Relaxed structures: MgHf2O5

Films of MgHf2O5 were cut with (001) or (010) faces. Each has the bulk's composition, and bare surfaces. Indices refer to the conventional cell of the ordered crystal (Cmcm). The in-plane lattice was held at the bulk's, and all atoms relaxed.

The (001) surface of MgHf2O5 (Cmcm), 10.5 Å film, relaxed in PBE (Quantum ESPRESSO):
16
Lattice="3.986 0 0 -1.993 5.1933 0 0 0 22.0801" pbc="T T F"
O 0 3.22 6.318
Hf 1.993 3.691 6.645
O 0 0.314 6.998
Mg 0 1.77 8.281
O 1.993 2.752 8.423
O 0 0.504 9.858
O 0 3.195 10.355
Hf 1.993 3.762 10.357
Hf 0 1.431 11.723
O 1.993 1.998 11.725
O 1.993 4.689 12.222
O 0 2.441 13.657
Mg 1.993 3.423 13.799
O 1.993 4.879 15.082
Hf 0 1.502 15.435
O 1.993 1.973 15.762

The (010) surface of MgHf2O5 (Cmcm), 10.3 Å film, relaxed in PBE (Quantum ESPRESSO):
32
Lattice="10.5028 0 0 0 3.986 0 0 0 22.3337" pbc="T T F"
O 6.156 0 6.325
O 9.599 0 6.325
Mg 7.877 0 7.168
Hf 0.532 0 7.546
Hf 4.719 0 7.546
O 2.626 0 7.935
O 0.678 1.993 8.051
O 4.573 1.993 8.051
O 7.877 1.993 8.751
Mg 2.626 1.993 9.131
O 5.864 0 9.253
O 9.89 0 9.253
Hf 6.04 1.993 9.778
Hf 9.714 1.993 9.778
O 1.206 1.993 10.633
O 4.046 1.993 10.633
O 6.457 1.993 11.7
O 9.297 1.993 11.7
Hf 0.789 1.993 12.556
Hf 4.463 1.993 12.556
O 0.612 0 13.081
O 4.639 0 13.081
Mg 7.877 1.993 13.202
O 2.626 1.993 13.583
O 5.929 1.993 14.283
O 9.825 1.993 14.283
O 7.877 0 14.398
Hf 5.784 0 14.788
Hf 9.971 0 14.788
Mg 2.626 0 15.166
O 0.904 0 16.009
O 4.347 0 16.009
